Computed properties of TaNbRh4 (F-43m)

TaNbRh4 was built from TaNbCo4 (F-43m; itself made from TaCo2 by substitution) by replacing Co by Rh.

How was it computed?
PBEsol: plane-wave DFT (GPAW), gave the structure
PET-OMat-S: machine-learned potential, relaxed for itself

Computing times, on virtual CPUs of a shared server
Method | k-points | One run
PBEsol (GPAW) | 11×11×11 | 2.7 min on 2 CPUs
r2SCAN (VASP) | 11×11×11 | not given
PET-OMat-S | n/a | under 1 s on 1 CPU
One run is the wall time to compute the 6-atom cell from scratch, at fixed geometry with those k-points, plus any analysis of its bands, orbitals and charges, which differs between methods.

A machine-learned potential finds that this structure, once disturbed, distorts and gains at least 138 meV per atom. The density of states is a broadened average over interpolated bands, and can be 20% or more from the value at the Fermi level itself.

What does the calculation predict?
Formation energy (eV/atom): PBEsol gives −0.188, PET-OMat-S gives −0.212
Volume per atom (Å³): PBEsol gives 15.24, PET-OMat-S gives 15.67
Bulk modulus (GPa): PET-OMat-S gives 230
Density of states at E_F (states/eV per atom): PBEsol gives 1.37

It has no band gap in PBEsol.

What is known of its stability?
At 0 K, PET-OMat-S finds it unstable, with imaginary vibration at the zone centre (down to 100i cm⁻¹).

Where are the atoms?
data_TaNbRh4
_symmetry_space_group_name_H-M 'F-43m'
_symmetry_Int_Tables_number 216
_cell_length_a 7.152
_cell_length_b 7.152
_cell_length_c 7.152
_cell_angle_alpha 90
_cell_angle_beta 90
_cell_angle_gamma 90
loop_
_atom_site_label
_atom_site_fract_x
_atom_site_fract_y
_atom_site_fract_z
Rh1 0.1251 0.1251 0.3749
Nb1 0.25 0.25 0.75
Ta1 0 0 0